Relaxed structures: YScCTe

One point defect at a time was put into YScCTe: Te vacancy; C interstitial. The perfect cell has 32 atoms. Its lattice was held, and the atoms relaxed.

A neutral Te vacancy in YScCTe (P63mc), 32-atom cell, relaxed in r2SCAN (VASP):
{"group": "P3m1", "cell": {"a": 7.466, "c": 13.524}, "sites": [["C", "1b", "1/3", "2/3", 0.4061], ["C", "1b", "1/3", "2/3", 0.9023], ["C", "3d", 0.3319, 0.166, 0.9023], ["C", "3d", 0.3325, 0.1662, 0.4047], ["Sc", "1a", 0, 0, 0.3157], ["Sc", "1c", "2/3", "1/3", 0.816], ["Sc", "3d", 0.1704, 0.3408, 0.8198], ["Sc", "3d", 0.5009, 0.0018, 0.3149], ["Te", "1c", "2/3", "1/3", 0.1668], ["Te", "3d", 0.0008, 0.5004, 0.6661], ["Te", "3d", 0.1666, 0.3333, 0.1665], ["Y", "1a", 0, 0, 0.9999], ["Y", "1c", "2/3", "1/3", 0.5006], ["Y", "3d", 0.1681, 0.3362, 0.4977], ["Y", "3d", 0.5011, 0.0021, 0.0021]]}

A neutral Te vacancy in YScCTe (P63mc), 32-atom cell, relaxed in PBEsol (GPAW):
{"group": "P3m1", "cell": {"a": 7.315, "c": 13.473}, "sites": [["C", "1b", "1/3", "2/3", 0.4059], ["C", "1b", "1/3", "2/3", 0.9013], ["C", "3d", 0.3317, 0.1658, 0.9012], ["C", "3d", 0.3325, 0.1663, 0.404], ["Sc", "1a", 0, 0, 0.3166], ["Sc", "1c", "2/3", "1/3", 0.8159], ["Sc", "3d", 0.17, 0.34, 0.8197], ["Sc", "3d", 0.5009, 0.0018, 0.3166], ["Te", "1c", "2/3", "1/3", 0.1669], ["Te", "3d", 0.0016, 0.5008, 0.6662], ["Te", "3d", 0.1668, 0.3335, 0.1667], ["Y", "1a", 0, 0, 0.9998], ["Y", "1c", "2/3", "1/3", 0.5015], ["Y", "3d", 0.1678, 0.3356, 0.4985], ["Y", "3d", 0.5009, 0.0018, 0.0011]]}

A neutral C interstitial in YScCTe (P63mc), 32-atom cell, relaxed in r2SCAN (VASP):
33
Lattice="7.466 0 0 -3.733 6.4657 0 0 0 13.5239" pbc="T T T"
Y -1.866 5.395 0.021
Y 1.866 5.39 0.009
Te 1.866 1.209 2.17
Te -0.008 4.344 2.249
Te 3.741 4.344 2.249
Te 5.599 1.108 2.272
Sc -1.866 5.714 4.156
Sc 0.036 2.112 4.293
Sc 3.697 2.112 4.293
Sc 1.866 5.4 4.259
C -1.866 3.8 5.032
C 0.01 0.016 5.46
C 3.723 0.016 5.46
C 1.866 3.226 5.473
C 5.599 2.733 5.768
Y 1.866 1.07 6.81
Y 0.013 4.289 6.758
Y 3.72 4.289 6.758
Y 5.599 0.81 6.919
Te -0.009 2.123 9.035
Te 3.741 2.123 9.035
Te -1.866 5.35 8.993
Te 1.866 5.258 9.085
Sc 1.866 1.066 11.041
Sc 5.599 1.056 11.029
Sc -0.02 4.293 11.051
Sc 3.753 4.293 11.051
C -1.866 3.245 12.226
C 1.866 3.227 12.235
C -3.733 6.464 12.225
C 0 6.464 12.225
Y -0.012 2.172 13.515
Y 3.745 2.172 13.515

A neutral C interstitial in YScCTe (P63mc), 32-atom cell, relaxed in PBEsol (GPAW):
33
Lattice="7.3145 0 0 -3.6573 6.3346 0 0 0 13.4732" pbc="T T T"
Y -1.829 5.287 0.021
Y 1.829 5.285 0.004
Te 1.829 1.203 2.161
Te -0.009 4.26 2.247
Te 3.666 4.26 2.247
Te 5.486 1.084 2.263
Sc -1.829 5.618 4.141
Sc 0.022 2.082 4.288
Sc 3.635 2.082 4.288
Sc 1.829 5.285 4.264
C -1.829 3.714 4.977
C 0.009 0.012 5.432
C 3.649 0.012 5.432
C 1.829 3.163 5.439
C 5.486 2.664 5.754
Y -0.005 4.193 6.728
Y 3.662 4.193 6.728
Y 1.829 1.054 6.777
Y 5.486 0.777 6.904
Te -0.008 2.079 9.001
Te 3.665 2.079 9.001
Te -1.829 5.244 8.965
Te 1.829 5.133 9.056
Sc 1.829 1.04 11.014
Sc 5.486 1.039 10.998
Sc -0.017 4.207 11.024
Sc 3.674 4.207 11.024
C -1.829 3.173 12.168
C 1.829 3.165 12.177
C -3.656 6.333 12.168
C -0.002 6.333 12.168
Y -0.012 2.129 13.463
Y 3.669 2.129 13.463
